Computed properties of ScGaAl2SiO8 (Cm)

ScGaAl2SiO8 was derived from Ga2Al2SiO8 (Cm; itself made from Ga4GeO8 by substitution) by replacing 50% of the Ga by Sc in an ordered pattern.

We optimised the atoms and lattice with plane-wave PBE in VASP, keeping the symmetry. We then ran mBJ (VASP) on the result. For comparison we relaxed it with the machine-learned potential SevenNet-0.

Computing times, on virtual CPUs of a shared server
Method | k-points | One run
PBE (VASP) | 9×9×9 | 4.4 min on 6 CPUs
mBJ (VASP) | 9×9×9 | 7.2 min on 8 CPUs
SevenNet-0 | n/a | under 1 s on 1 CPU
One run is the wall time to compute the 13-atom cell from scratch, at fixed geometry with those k-points, plus any analysis of its bands, orbitals and charges, which differs between methods.

The crystal is monoclinic (Cm). Its primitive cell in POSCAR format:
ScGaAl2SiO8
1.0
0 -2.9613 0
6.1445 1.4806 -0.0619
0.6291 -1.4806 7.6291
O Al Si Sc Ga
8 2 1 1 1
Direct
0.4061 0.5152 0.703
0.573 0.4405 0.2946
0.6348 0.2004 0.9308
0.3901 0.8318 0.0515
0.8239 0.1834 0.5356
0.9312 0.0806 0.2183
0.0635 0.918 0.791
0.1838 0.837 0.4694
0.8168 0.3539 0.7202
0.3886 0.1449 0.3676
0.0067 0.0133 0.9999
0.1853 0.6393 0.2686
0.5961 0.8417 0.6494

At 0 K, SevenNet-0 finds almost no stiffness against one strain.

Band gap (eV): PBE gives 3.50, mBJ gives 5.30
Formation energy (eV/atom): PBE gives −2.687, SevenNet-0 gives −2.720
Volume per atom (Å³): PBE gives 10.69, SevenNet-0 gives 10.61
Harmonic-mean electron mass (m_e): PBE gives 0.435
Harmonic-mean hole mass (m_e): PBE gives 3.95

In PBE the gap is indirect; the valence edge is mainly O p. Local-orbital PBE in the program SIESTA disagrees on the harmonic-mean hole mass, giving 2.55 m_e.